Relaxed structures: SrGe

In SrGe, one Sr atom in 16 was replaced by Ca or Ba. All runs used one cell of 32 atoms, in which the atoms and the lattice relaxed.

SrGe (Cmcm), relaxed in r2SCAN:
{"group": "Cmcm", "cell": {"a": 4.829, "b": 11.362, "c": 4.203}, "sites": [["Ge", "4c", 0, 0.4299, 0.25], ["Sr", "4c", 0, 0.136, 0.25]]}

SrGe (Cmcm), relaxed in PBEsol:
{"group": "Cmcm", "cell": {"a": 4.766, "b": 11.318, "c": 4.138}, "sites": [["Ge", "4c", 0, 0.4294, 0.25], ["Sr", "4c", 0, 0.1377, 0.25]]}

SrGe (Cmcm), relaxed in HSE06:
{"group": "Cmcm", "cell": {"a": 4.85, "b": 11.385, "c": 4.187}, "sites": [["Ge", "4c", 0, 0.4299, 0.25], ["Sr", "4c", 0, 0.136, 0.25]]}

SrGe (Cmcm), relaxed in HSE12:
{"group": "Cmcm", "cell": {"a": 4.85, "b": 11.362, "c": 4.179}, "sites": [["Ge", "4c", 0, 0.43, 0.25], ["Sr", "4c", 0, 0.1357, 0.25]]}

Ca substituting for Sr in SrGe (Cmcm), 1 in 16, relaxed in r2SCAN:
{"group": "Fmm2", "cell": {"a": 9.626, "b": 16.755, "c": 22.666}, "sites": [["Ca", "4a", 0, 0, 0.0021], ["Ge", "4a", 0, 0, 0.1504], ["Ge", "4a", 0, 0, 0.6525], ["Ge", "8b", 0.25, 0.25, 0.4033], ["Ge", "8c", 0, 0.1249, 0.222], ["Ge", "8c", 0, 0.1251, 0.7227], ["Ge", "8c", 0, 0.2495, 0.6523], ["Ge", "8d", 0.2478, 0, 0.9029], ["Ge", "16e", 0.2476, 0.1237, 0.9735], ["Sr", "4a", 0, 0, 0.5062], ["Sr", "8b", 0.25, 0.25, 0.2554], ["Sr", "8c", 0, 0.1249, 0.3698], ["Sr", "8c", 0, 0.1254, 0.8697], ["Sr", "8c", 0, 0.2497, 0.0061], ["Sr", "8d", 0.2497, 0, 0.2554], ["Sr", "16e", 0.2488, 0.1243, 0.1189]]}

Ca substituting for Sr in SrGe (Cmcm), 1 in 16, relaxed in PBEsol:
{"group": "Fmm2", "cell": {"a": 9.499, "b": 16.511, "c": 22.583}, "sites": [["Ca", "4a", 0, 0, 0.6278], ["Ge", "4a", 0, 0, 0.2772], ["Ge", "4a", 0, 0, 0.7753], ["Ge", "8b", 0.25, 0.25, 0.0281], ["Ge", "8c", 0, 0.1248, 0.8472], ["Ge", "8c", 0, 0.1251, 0.3478], ["Ge", "8c", 0, 0.2495, 0.2771], ["Ge", "8d", 0.2479, 0, 0.5275], ["Ge", "16e", 0.2476, 0.1237, 0.5987], ["Sr", "4a", 0, 0, 0.132], ["Sr", "8b", 0.25, 0.25, 0.3814], ["Sr", "8c", 0, 0.1248, 0.994], ["Sr", "8c", 0, 0.1255, 0.4939], ["Sr", "8c", 0, 0.2498, 0.6319], ["Sr", "8d", 0.2498, 0, 0.8813], ["Sr", "16e", 0.2489, 0.1243, 0.7431]]}

Ca substituting for Sr in SrGe (Cmcm), 1 in 16, relaxed in HSE06:
{"group": "Fmm2", "cell": {"a": 9.67, "b": 16.69, "c": 22.718}, "sites": [["Ca", "4a", 0, 0, 0.6275], ["Ge", "4a", 0, 0, 0.2775], ["Ge", "4a", 0, 0, 0.7756], ["Ge", "8b", 0.25, 0.25, 0.0283], ["Ge", "8c", 0, 0.1249, 0.847], ["Ge", "8c", 0, 0.1251, 0.3477], ["Ge", "8c", 0, 0.2495, 0.2773], ["Ge", "8d", 0.248, 0, 0.5277], ["Ge", "16e", 0.2478, 0.1238, 0.5984], ["Sr", "4a", 0, 0, 0.1312], ["Sr", "8b", 0.25, 0.25, 0.3804], ["Sr", "8c", 0, 0.1248, 0.9948], ["Sr", "8c", 0, 0.1254, 0.4946], ["Sr", "8c", 0, 0.2497, 0.6312], ["Sr", "8d", 0.2497, 0, 0.8804], ["Sr", "16e", 0.2489, 0.1243, 0.7439]]}

Ba substituting for Sr in SrGe (Cmcm), 1 in 16, relaxed in r2SCAN:
{"group": "Fmm2", "cell": {"a": 9.689, "b": 16.85, "c": 22.819}, "sites": [["Ba", "4a", 0, 0, 0.8658], ["Ge", "4a", 0, 0, 0.2229], ["Ge", "4a", 0, 0, 0.719], ["Ge", "8b", 0.25, 0.25, 0.4738], ["Ge", "8c", 0, 0.1247, 0.1528], ["Ge", "8c", 0, 0.1256, 0.6512], ["Ge", "8c", 0, 0.2493, 0.7225], ["Ge", "8d", 0.2476, 0, 0.4729], ["Ge", "16e", 0.2478, 0.1265, 0.4038], ["Sr", "4a", 0, 0, 0.3705], ["Sr", "8b", 0.25, 0.25, 0.1194], ["Sr", "8c", 0, 0.1241, 0.0054], ["Sr", "8c", 0, 0.1254, 0.506], ["Sr", "8c", 0, 0.2499, 0.3704], ["Sr", "8d", 0.2493, 0, 0.1193], ["Sr", "16e", 0.2494, 0.1257, 0.2549]]}

Ba substituting for Sr in SrGe (Cmcm), 1 in 16, relaxed in PBEsol:
{"group": "Fmm2", "cell": {"a": 9.555, "b": 16.603, "c": 22.729}, "sites": [["Ba", "4a", 0, 0, 0.6351], ["Ge", "4a", 0, 0, 0.277], ["Ge", "4a", 0, 0, 0.7807], ["Ge", "8b", 0.25, 0.25, 0.026], ["Ge", "8c", 0, 0.1247, 0.3475], ["Ge", "8c", 0, 0.1257, 0.849], ["Ge", "8c", 0, 0.2494, 0.7773], ["Ge", "8d", 0.2478, 0, 0.0271], ["Ge", "16e", 0.2481, 0.1263, 0.0964], ["Sr", "4a", 0, 0, 0.1303], ["Sr", "8b", 0.25, 0.25, 0.3813], ["Sr", "8c", 0, 0.1241, 0.4938], ["Sr", "8c", 0, 0.1255, 0.9933], ["Sr", "8c", 0, 0.25, 0.6304], ["Sr", "8d", 0.2494, 0, 0.3815], ["Sr", "16e", 0.2496, 0.1255, 0.2443]]}

Ba substituting for Sr in SrGe (Cmcm), 1 in 16, relaxed in HSE06:
{"group": "Fmm2", "cell": {"a": 9.728, "b": 16.794, "c": 22.863}, "sites": [["Ba", "4a", 0, 0, 0.6338], ["Ge", "4a", 0, 0, 0.2771], ["Ge", "4a", 0, 0, 0.7807], ["Ge", "8b", 0.25, 0.25, 0.0262], ["Ge", "8c", 0, 0.1247, 0.3472], ["Ge", "8c", 0, 0.1255, 0.8487], ["Ge", "8c", 0, 0.2493, 0.7776], ["Ge", "8d", 0.2478, 0, 0.0273], ["Ge", "16e", 0.2481, 0.1264, 0.0963], ["Sr", "4a", 0, 0, 0.1295], ["Sr", "8b", 0.25, 0.25, 0.3806], ["Sr", "8c", 0, 0.1242, 0.4946], ["Sr", "8c", 0, 0.1254, 0.9941], ["Sr", "8c", 0, 0.2498, 0.1296], ["Sr", "8d", 0.2494, 0, 0.3807], ["Sr", "16e", 0.2493, 0.1257, 0.2451]]}

Ba substituting for Sr in SrGe (Cmcm), 1 in 16, relaxed in HSE12:
{"group": "Fmm2", "cell": {"a": 9.727, "b": 16.764, "c": 22.82}, "sites": [["Ba", "4a", 0, 0, 0.4914], ["Ge", "4a", 0, 0, 0.3442], ["Ge", "4a", 0, 0, 0.8478], ["Ge", "8b", 0.25, 0.25, 0.0988], ["Ge", "8c", 0, 0.1247, 0.7779], ["Ge", "8c", 0, 0.1255, 0.2763], ["Ge", "8c", 0, 0.2493, 0.3473], ["Ge", "8d", 0.2478, 0, 0.0977], ["Ge", "16e", 0.248, 0.1264, 0.0288], ["Sr", "4a", 0, 0, 0.9957], ["Sr", "8b", 0.25, 0.25, 0.2445], ["Sr", "8c", 0, 0.1242, 0.6303], ["Sr", "8c", 0, 0.1254, 0.1308], ["Sr", "8c", 0, 0.2498, 0.9956], ["Sr", "8d", 0.2494, 0, 0.7445], ["Sr", "16e", 0.2492, 0.1257, 0.8797]]}
